Relaxed structures: Mg8Bi

Films of Mg8Bi were cut with (001), (100), (110) or (101) faces. Each has the bulk's composition, and bare surfaces. Indices refer to the conventional cell of the ordered crystal (I4/mmm). On the cubic axes of the simpler crystal in which Mg and Bi aren't told apart, (001) is of the type {100}, (100) is of the type {110}, (110) is of the type {100} and (101) is of the type {311}. The in-plane lattice was held at the bulk's, and all atoms relaxed.

Mg8Bi (I4/mmm), relaxed in PBEsol:
{"group": "I4/mmm", "cell": {"a": 9.712, "c": 4.449}, "sites": [["Bi", "2a", 0, 0, 0], ["Mg", "8h", 0.1706, 0.1706, 0.5], ["Mg", "8i", 0, 0.3371, 0]]}

Mg8Bi (I4/mmm), relaxed in r2SCAN+D3(BJ):
{"group": "I4/mmm", "cell": {"a": 9.674, "c": 4.39}, "sites": [["Bi", "2a", 0, 0, 0], ["Mg", "8h", 0.1707, 0.1707, 0.5], ["Mg", "8i", 0, 0.3372, 0]]}

The (001) surface of Mg8Bi (I4/mmm), 8.9 Å film, relaxed in r2SCAN:
36
Lattice="9.7568 0 0 0 9.7568 0 0 0 19.6731" pbc="T T F"
Mg 1.589 1.589 6.419
Mg 8.168 1.589 6.419
Mg 1.589 8.168 6.419
Mg 8.168 8.168 6.419
Bi 4.878 4.878 6.452
Mg 4.878 1.597 6.566
Mg 1.597 4.878 6.566
Mg 8.16 4.878 6.566
Mg 4.878 8.16 6.566
Mg 3.264 0 8.744
Mg 6.493 0 8.744
Mg 3.24 3.24 8.654
Mg 6.517 3.24 8.654
Mg 0 3.264 8.744
Mg 0 6.493 8.744
Mg 3.24 6.517 8.654
Mg 6.517 6.517 8.654
Bi 0 0 8.808
Mg 4.878 1.614 10.929
Mg 1.614 4.878 10.929
Bi 4.878 4.878 10.865
Mg 8.142 4.878 10.929
Mg 4.878 8.142 10.929
Mg 1.639 1.639 11.019
Mg 8.118 1.639 11.019
Mg 1.639 8.118 11.019
Mg 8.118 8.118 11.019
Mg 3.282 0 13.107
Mg 6.475 0 13.107
Mg 0 3.282 13.107
Mg 0 6.475 13.107
Bi 0 0 13.221
Mg 3.289 3.289 13.254
Mg 6.468 3.289 13.254
Mg 3.289 6.468 13.254
Mg 6.468 6.468 13.254

The (001) surface of Mg8Bi (I4/mmm), 8.9 Å film, relaxed in PBEsol:
36
Lattice="9.7117 0 0 0 9.7117 0 0 0 19.6731" pbc="T T F"
Mg 1.597 1.597 6.388
Mg 8.115 1.597 6.388
Mg 1.597 8.115 6.388
Mg 8.115 8.115 6.388
Mg 4.856 1.61 6.539
Mg 1.61 4.856 6.539
Bi 4.856 4.856 6.477
Mg 8.102 4.856 6.539
Mg 4.856 8.102 6.539
Mg 3.255 0 8.73
Mg 6.456 0 8.73
Mg 3.225 3.225 8.67
Mg 6.487 3.225 8.67
Mg 0 3.255 8.73
Mg 0 6.456 8.73
Mg 3.225 6.487 8.67
Mg 6.487 6.487 8.67
Bi 0 0 8.774
Mg 4.856 1.6 10.943
Mg 1.6 4.856 10.943
Bi 4.856 4.856 10.899
Mg 8.111 4.856 10.943
Mg 4.856 8.111 10.943
Mg 1.631 1.631 11.003
Mg 8.08 1.631 11.003
Mg 1.631 8.08 11.003
Mg 8.08 8.08 11.003
Mg 3.246 0 13.134
Mg 6.465 0 13.134
Mg 0 3.246 13.134
Mg 0 6.465 13.134
Bi 0 0 13.196
Mg 3.259 3.259 13.285
Mg 6.453 3.259 13.285
Mg 3.259 6.453 13.285
Mg 6.453 6.453 13.285

The (001) surface of Mg8Bi (I4/mmm), 8.9 Å film, relaxed in r2SCAN+D3(BJ):
36
Lattice="9.6722 0 0 0 9.6722 0 0 0 19.6731" pbc="T T F"
Mg 1.577 1.577 6.424
Mg 8.095 1.577 6.424
Mg 1.577 8.095 6.424
Mg 8.095 8.095 6.424
Bi 4.836 4.836 6.457
Mg 4.836 1.586 6.571
Mg 1.586 4.836 6.571
Mg 8.086 4.836 6.571
Mg 4.836 8.086 6.571
Mg 3.235 0 8.749
Mg 6.437 0 8.749
Mg 0 3.235 8.749
Mg 3.207 3.207 8.664
Mg 6.465 3.207 8.664
Mg 0 6.437 8.749
Mg 3.207 6.465 8.664
Mg 6.465 6.465 8.664
Bi 0 0 8.813
Mg 4.836 1.601 10.924
Mg 1.601 4.836 10.924
Bi 4.836 4.836 10.86
Mg 8.071 4.836 10.924
Mg 4.836 8.071 10.924
Mg 1.629 1.629 11.009
Mg 8.043 1.629 11.009
Mg 1.629 8.043 11.009
Mg 8.043 8.043 11.009
Mg 3.25 0 13.103
Mg 6.422 0 13.103
Mg 0 3.25 13.103
Mg 0 6.422 13.103
Bi 0 0 13.216
Mg 3.259 3.259 13.249
Mg 6.413 3.259 13.249
Mg 3.259 6.413 13.249
Mg 6.413 6.413 13.249

The (100) surface of Mg8Bi (I4/mmm), 9.7 Å film, relaxed in r2SCAN:
18
Lattice="9.7568 0 0 0 4.4287 0 0 0 21.169" pbc="T T F"
Mg 3.151 0 6.537
Mg 6.606 0 6.537
Mg 0 0 6.617
Bi 4.878 2.214 8.035
Mg 1.558 2.214 8.199
Mg 8.199 2.214 8.199
Mg 0 0 9.788
Mg 3.227 0 9.793
Mg 6.529 0 9.793
Mg 1.651 2.214 11.376
Mg 4.878 2.214 11.381
Mg 8.106 2.214 11.376
Mg 3.321 0 12.97
Mg 6.436 0 12.97
Bi 0 0 13.134
Mg 1.727 2.214 14.632
Mg 4.878 2.214 14.552
Mg 8.029 2.214 14.632

The (100) surface of Mg8Bi (I4/mmm), 9.7 Å film, relaxed in PBEsol:
18
Lattice="9.7117 0 0 0 4.4487 0 0 0 21.169" pbc="T T F"
Mg 3.142 0 6.549
Mg 6.569 0 6.549
Mg 0 0 6.644
Bi 4.856 2.224 8.054
Mg 1.555 2.224 8.206
Mg 8.157 2.224 8.206
Mg 0 0 9.794
Mg 3.217 0 9.798
Mg 6.495 0 9.798
Mg 1.639 2.224 11.371
Mg 4.856 2.224 11.375
Mg 8.073 2.224 11.371
Mg 3.301 0 12.963
Mg 6.411 0 12.963
Bi 0 0 13.115
Mg 4.856 2.224 14.525
Mg 1.713 2.224 14.62
Mg 7.998 2.224 14.62

The (100) surface of Mg8Bi (I4/mmm), 9.7 Å film, relaxed in r2SCAN+D3(BJ):
18
Lattice="9.6722 0 0 0 4.3913 0 0 0 21.169" pbc="T T F"
Mg 3.134 0 6.538
Mg 6.539 0 6.538
Mg 0 0 6.622
Bi 4.836 2.196 8.063
Mg 1.548 2.196 8.21
Mg 8.124 2.196 8.21
Mg 0 0 9.789
Mg 3.199 0 9.8
Mg 6.473 0 9.8
Mg 1.637 2.196 11.369
Mg 4.836 2.196 11.38
Mg 8.035 2.196 11.369
Mg 3.288 0 12.959
Mg 6.384 0 12.959
Bi 0 0 13.106
Mg 4.836 2.196 14.547
Mg 1.702 2.196 14.631
Mg 7.97 2.196 14.631

The (110) surface of Mg8Bi (I4/mmm), 13.7 Å film, relaxed in r2SCAN:
18
Lattice="4.4287 0 0 -2.2144 6.8991 0 0 0 24.5527" pbc="T T F"
Mg 0 0 6.329
Mg 2.214 2.301 6.536
Mg 0 4.598 6.536
Mg 0 2.337 8.817
Mg 2.214 4.562 8.817
Bi 2.214 0 8.879
Mg 0 0 11.166
Mg 2.214 2.322 11.153
Mg 0 4.577 11.153
Mg 2.214 0 13.387
Mg 0 2.322 13.4
Mg 2.214 4.577 13.4
Bi 0 0 15.673
Mg 2.214 2.337 15.736
Mg 0 4.562 15.736
Mg 0 2.301 18.016
Mg 2.214 4.598 18.016
Mg 2.214 0 18.223

The (110) surface of Mg8Bi (I4/mmm), 13.7 Å film, relaxed in PBEsol:
18
Lattice="4.4487 0 0 -2.2244 6.8672 0 0 0 24.5527" pbc="T T F"
Mg 0 0 6.382
Mg 2.224 2.296 6.542
Mg 0 4.572 6.542
Mg 0 2.329 8.828
Mg 2.224 4.539 8.828
Bi 2.224 0 8.904
Mg 0 0 11.173
Mg 2.224 2.311 11.156
Mg 0 4.556 11.156
Mg 2.224 0 13.38
Mg 0 2.311 13.396
Mg 2.224 4.556 13.396
Bi 0 0 15.649
Mg 2.224 2.329 15.725
Mg 0 4.539 15.725
Mg 0 2.296 18.011
Mg 2.224 4.572 18.011
Mg 2.224 0 18.171

The (110) surface of Mg8Bi (I4/mmm), 13.7 Å film, relaxed in r2SCAN+D3(BJ):
18
Lattice="4.3913 0 0 -2.1956 6.8392 0 0 0 24.5527" pbc="T T F"
Mg 0 0 6.343
Mg 2.196 2.282 6.549
Mg 0 4.557 6.549
Mg 0 2.314 8.835
Mg 2.196 4.525 8.835
Bi 2.196 0 8.897
Mg 0 0 11.175
Mg 2.196 2.303 11.159
Mg 0 4.536 11.159
Mg 2.196 0 13.378
Mg 0 2.303 13.393
Mg 2.196 4.536 13.393
Bi 0 0 15.656
Mg 2.196 2.314 15.718
Mg 0 4.525 15.718
Mg 0 2.282 18.004
Mg 2.196 4.557 18.004
Mg 2.196 0 18.21

The (101) surface of Mg8Bi (I4/mmm), 12.1 Å film, relaxed in r2SCAN:
27
Lattice="7.2457 0.0057 0 -0.6824 7.2135 0 0 0 23.8163" pbc="T T F"
Mg 2.872 3.982 6.64
Mg 0.687 1.625 6.657
Mg 5.011 6.381 6.657
Mg 3.571 1.201 7.831
Mg 5.707 3.55 7.831
Bi 0.689 5.967 7.815
Mg 6.359 0.812 9.238
Mg 1.326 3.137 9.228
Mg 3.567 5.601 9.228
Mg 2.026 0.378 10.523
Mg 4.244 2.735 10.52
Mg 6.38 5.167 10.523
Mg -0.151 2.273 11.908
Bi 2.068 4.713 11.908
Mg 4.286 7.154 11.908
Mg 2.792 1.835 13.293
Mg 5.001 4.265 13.293
Mg -0.108 6.691 13.296
Mg 5.705 1.406 14.578
Mg 0.569 3.826 14.588
Mg 2.809 6.29 14.588
Mg 1.246 1.012 15.985
Bi 3.447 3.46 16.002
Mg 5.675 5.882 15.985
Mg 4.131 0.588 17.159
Mg 6.37 3.051 17.159
Mg 1.263 5.445 17.177

The (101) surface of Mg8Bi (I4/mmm), 12.1 Å film, relaxed in PBEsol:
27
Lattice="7.2185 0 0 -0.6854 7.1859 0 0 0 23.8163" pbc="T T F"
Mg 0.656 1.63 6.63
Mg 2.841 3.98 6.63
Mg 4.973 6.378 6.63
Mg 3.543 1.198 7.814
Mg 5.677 3.545 7.814
Bi 0.673 5.951 7.81
Mg 6.333 0.805 9.231
Mg 1.315 3.127 9.224
Mg 3.545 5.58 9.224
Mg 2.021 0.372 10.524
Mg 4.226 2.72 10.51
Mg 6.355 5.139 10.524
Mg -0.151 2.266 11.908
Bi 2.056 4.693 11.908
Mg 4.263 7.121 11.908
Mg 2.777 1.829 13.292
Mg 4.976 4.248 13.292
Mg -0.114 6.666 13.306
Mg 5.683 1.396 14.585
Mg 0.567 3.806 14.592
Mg 2.798 6.26 14.592
Mg 1.255 1.002 16.002
Bi 3.44 3.436 16.006
Mg 5.654 5.842 16.002
Mg 4.142 0.571 17.186
Mg 6.358 3.008 17.186
Mg 1.271 5.407 17.186

The (101) surface of Mg8Bi (I4/mmm), 12.1 Å film, relaxed in r2SCAN+D3(BJ):
27
Lattice="7.183 0.0055 0 -0.6766 7.1511 0 0 0 23.8163" pbc="T T F"
Mg 2.841 3.953 6.643
Mg 0.662 1.614 6.651
Mg 4.962 6.345 6.651
Bi 0.682 5.916 7.841
Mg 3.534 1.194 7.855
Mg 5.653 3.526 7.855
Mg 1.317 3.104 9.238
Mg 3.542 5.551 9.238
Mg 6.308 0.801 9.252
Mg 2.012 0.373 10.54
Mg 4.208 2.71 10.53
Mg 6.326 5.118 10.54
Mg -0.149 2.254 11.908
Bi 2.05 4.672 11.908
Mg 4.248 7.091 11.908
Mg 2.764 1.821 13.277
Mg 4.957 4.232 13.277
Mg -0.109 6.635 13.287
Mg 5.652 1.398 14.564
Mg 0.558 3.794 14.579
Mg 2.783 6.241 14.579
Mg 1.243 1 15.961
Bi 3.417 3.429 15.975
Mg 5.629 5.825 15.961
Mg 4.114 0.579 17.166
Mg 6.32 3.006 17.166
Mg 1.258 5.392 17.174
